Relaxed structures: Lu2S3

Biaxial strain was applied to Lu2S3 in the (0001) plane. Positive strain is tensile. The atoms and the rest of the lattice relaxed, so that the only stress is the imposed one.

Lu2S3 (R-3m), -1% biaxial strain in the (0001) plane, relaxed in HSE06+D3 (VASP):
{"group": "R-3m", "cell": {"a": 3.865, "c": 29.13}, "sites": [["Lu", "6c", 0, 0, 0.2723], ["S", "3a", 0, 0, 0], ["S", "6c", 0, 0, 0.4372]]}

Lu2S3 (R-3m), -1% biaxial strain in the (0001) plane, relaxed in rev-vdW-DF2 (VASP):
{"group": "R-3m", "cell": {"a": 3.834, "c": 28.824}, "sites": [["Lu", "6c", 0, 0, 0.2721], ["S", "3a", 0, 0, 0], ["S", "6c", 0, 0, 0.4387]]}

Lu2S3 (R-3m), -1% biaxial strain in the (0001) plane, relaxed in r2SCAN+D3(BJ) (VASP):
{"group": "R-3m", "cell": {"a": 3.841, "c": 28.908}, "sites": [["Lu", "6c", 0, 0, 0.2722], ["S", "3a", 0, 0, 0], ["S", "6c", 0, 0, 0.438]]}

Lu2S3 (R-3m), +1% biaxial strain in the (0001) plane, relaxed in HSE06+D3 (VASP):
{"group": "R-3m", "cell": {"a": 3.943, "c": 28.876}, "sites": [["Lu", "6c", 0, 0, 0.2724], ["S", "3a", 0, 0, 0], ["S", "6c", 0, 0, 0.4359]]}

Lu2S3 (R-3m), +1% biaxial strain in the (0001) plane, relaxed in rev-vdW-DF2 (VASP):
{"group": "R-3m", "cell": {"a": 3.912, "c": 28.562}, "sites": [["Lu", "6c", 0, 0, 0.2721], ["S", "3a", 0, 0, 0], ["S", "6c", 0, 0, 0.4375]]}

Lu2S3 (R-3m), +1% biaxial strain in the (0001) plane, relaxed in r2SCAN+D3(BJ) (VASP):
{"group": "R-3m", "cell": {"a": 3.918, "c": 28.702}, "sites": [["Lu", "6c", 0, 0, 0.2724], ["S", "3a", 0, 0, 0], ["S", "6c", 0, 0, 0.4365]]}

Lu2S3 (R-3m), +2% biaxial strain in the (0001) plane, relaxed in HSE06+D3 (VASP):
{"group": "R-3m", "cell": {"a": 3.982, "c": 28.72}, "sites": [["Lu", "6c", 0, 0, 0.2723], ["S", "3a", 0, 0, 0], ["S", "6c", 0, 0, 0.4353]]}

Lu2S3 (R-3m), +2% biaxial strain in the (0001) plane, relaxed in rev-vdW-DF2 (VASP):
{"group": "R-3m", "cell": {"a": 3.95, "c": 28.413}, "sites": [["Lu", "6c", 0, 0, 0.2721], ["S", "3a", 0, 0, 0], ["S", "6c", 0, 0, 0.4369]]}

Lu2S3 (R-3m), +2% biaxial strain in the (0001) plane, relaxed in r2SCAN+D3(BJ) (VASP):
{"group": "R-3m", "cell": {"a": 3.957, "c": 28.54}, "sites": [["Lu", "6c", 0, 0, 0.2724], ["S", "3a", 0, 0, 0], ["S", "6c", 0, 0, 0.4359]]}

Lu2S3 (R-3m), +2% biaxial strain in the (0001) plane, other dimensions held, relaxed in HSE06+D3 (VASP):
{"group": "R-3m", "cell": {"a": 3.982, "c": 28.99}, "sites": [["Lu", "6c", 0, 0, 0.2728], ["S", "3a", 0, 0, 0], ["S", "6c", 0, 0, 0.4346]]}

Lu2S3 (R-3m), +2% biaxial strain in the (0001) plane, other dimensions held, relaxed in rev-vdW-DF2 (VASP):
{"group": "R-3m", "cell": {"a": 3.95, "c": 28.692}, "sites": [["Lu", "6c", 0, 0, 0.2725], ["S", "3a", 0, 0, 0], ["S", "6c", 0, 0, 0.4361]]}

Lu2S3 (R-3m), +2% biaxial strain in the (0001) plane, other dimensions held, relaxed in r2SCAN+D3(BJ) (VASP):
{"group": "R-3m", "cell": {"a": 3.957, "c": 28.796}, "sites": [["Lu", "6c", 0, 0, 0.2727], ["S", "3a", 0, 0, 0], ["S", "6c", 0, 0, 0.4353]]}
